Relaxed structures: FePtNi2

Biaxial strain was applied to FePtNi2 in the (001) plane. Positive strain is tensile. The atoms and the rest of the lattice relaxed, so that the only stress is the imposed one.

FePtNi2 (Pmm2), -1.5% biaxial strain in the (001) plane, spin-polarized, relaxed in PBE (VASP):
{"group": "Pmm2", "cell": {"a": 3.603, "b": 3.657, "c": 7.48}, "sites": [["Fe", "1a", 0, 0, 0.0099], ["Fe", "1a", 0, 0, 0.4894], ["Ni", "1b", 0, 0.5, 0.2602], ["Ni", "1b", 0, 0.5, 0.7402], ["Ni", "1c", 0.5, 0, 0.2596], ["Ni", "1d", 0.5, 0.5, 0.4919], ["Pt", "1c", 0.5, 0, 0.7383], ["Pt", "1d", 0.5, 0.5, 0.0105]]}

FePtNi2 (Pmm2), -3% biaxial strain in the (001) plane, spin-polarized, relaxed in PBE (VASP):
{"group": "Pmm2", "cell": {"a": 3.548, "b": 3.601, "c": 7.606}, "sites": [["Fe", "1a", 0, 0, 0.0098], ["Fe", "1a", 0, 0, 0.4895], ["Ni", "1b", 0, 0.5, 0.2601], ["Ni", "1b", 0, 0.5, 0.7401], ["Ni", "1c", 0.5, 0, 0.2596], ["Ni", "1d", 0.5, 0.5, 0.492], ["Pt", "1c", 0.5, 0, 0.7385], ["Pt", "1d", 0.5, 0.5, 0.0103]]}

FePtNi2 (Pmm2), -4.5% biaxial strain in the (001) plane, spin-polarized, relaxed in PBE (VASP):
{"group": "Pmm2", "cell": {"a": 3.494, "b": 3.546, "c": 7.73}, "sites": [["Fe", "1a", 0, 0, 0.0098], ["Fe", "1a", 0, 0, 0.4895], ["Ni", "1b", 0, 0.5, 0.2601], ["Ni", "1b", 0, 0.5, 0.74], ["Ni", "1c", 0.5, 0, 0.2597], ["Ni", "1d", 0.5, 0.5, 0.492], ["Pt", "1c", 0.5, 0, 0.7386], ["Pt", "1d", 0.5, 0.5, 0.0103]]}

FePtNi2 (Pmm2), -4.5% biaxial strain in the (001) plane, other dimensions held, spin-polarized, relaxed in PBE (VASP):
{"group": "Pmm2", "cell": {"a": 3.494, "b": 3.546, "c": 7.353}, "sites": [["Fe", "1a", 0, 0, 0.0109], ["Fe", "1a", 0, 0, 0.4885], ["Ni", "1b", 0, 0.5, 0.2607], ["Ni", "1b", 0, 0.5, 0.7394], ["Ni", "1c", 0.5, 0, 0.2603], ["Ni", "1d", 0.5, 0.5, 0.4911], ["Pt", "1c", 0.5, 0, 0.7383], ["Pt", "1d", 0.5, 0.5, 0.0108]]}
